Triclinic C16H11ITe from first principles

C16H11ITe was derived from C16H11ClO (P1) by replacing Cl by I, then replacing O by Te.

Method
The geometry is from HSE06+D3 (VASP, 520 eV cutoff). Values from r2SCAN+D3(BJ) (our DFT code) follow a separate relaxation.

Computing times, on virtual CPUs of a shared AMD EPYC server
Method | k-points | One run
HSE06+D3 (VASP) | 3×2×1 | not given
r2SCAN+D3(BJ) (our DFT code) | 5×3×2 | 2.5 min on 1 CPU
r2SCAN-L (VASP) | 5×3×2 | not given
r2SCAN+D4 (our DFT code) | 5×3×2 | 64 s on 1 CPU
DD-r2SCANH (VASP) | 3×2×1 | not given
One run is the wall time to compute the 29-atom cell from scratch, at fixed geometry with those k-points, plus any analysis of its bands, orbitals and charges, which differs between methods. One run of DD-r2SCANH (VASP) leaves out the run for its permittivity. Semilocal runs correct the energies, forces and stresses of HSE06+D3 (VASP) for a coarse k-mesh, and a single run's time leaves them out.

An atom moved by 1.0 Å as the cell relaxed, so its bonds may not be those that it was built with. The cell's proportions changed by 54% as it relaxed. Spin-orbit coupling is left out of the properties listed below, though the crystal holds I and Te. The formation energy's elemental references include diamond-cubic C and the I2 molecule. HSE06+D3 (VASP): In tests on layered crystals, this functional mostly had a layer's own lattice within 1%, but put the layers 2 to 3% too far apart. The HSE06+D3 k-mesh is coarse, which can put its gap about 0.1 eV off.

Properties
Band gap (eV): HSE06+D3 gives 1.18, r2SCAN+D3(BJ) gives 0.74
Formation energy (eV/atom): r2SCAN+D3(BJ) gives 0.029
Volume per atom (Å³): HSE06+D3 gives 12.48, r2SCAN+D3(BJ) gives 12.01
Harmonic-mean electron mass (m_e): r2SCAN+D3(BJ) gives 1.612

In HSE06+D3 the gap is indirect. The hybrid DD-r2SCANH in the program VASP disagrees on the band gap, giving 1.75 eV. The machine-learned potential MACE-MPA-0+D3(BJ) has no result, as it relaxes the crystal to another structure.

Stability
In r2SCAN+D3(BJ) it is unstable against its elements.

Structure
The crystal is triclinic (P1). Its primitive cell in extended XYZ format, in Å:
29
Lattice="3.9975 -0.4565 0.0799 -2.4586 8.3208 0.3719 -0.9224 -0.1211 11.2302" pbc="T T T"
H 1.45 1.544 11.349
H 0.838 1.872 0.957
H -0.68 1.107 9.309
H 2.424 1.984 7.515
H -1.305 4.891 7.384
H -0.184 6.068 9.273
H -0.892 5.078 2.503
H 0.142 4.396 4.41
H 0.802 2.704 6.049
H 0.556 7.524 4.047
H 2.342 0.866 2.077
C 1.589 2.392 0.352
C 0.067 2.839 10.34
C -0.567 2.185 9.3
C -1.064 2.942 8.248
C -0.914 4.33 8.225
C -0.291 4.989 9.267
C 0.199 4.236 10.337
C 1.78 4.782 0.32
C 2.116 3.6 1.084
C -1.195 4.086 2.176
C -0.816 3.016 3.064
C -0.11 3.356 4.23
C 0.267 2.404 5.159
C -0.056 1.071 4.935
C 3.262 0.24 3.863
C 2.887 1.2 2.946
Te -1.913 7.157 0.755
I -2.01 7.938 6.705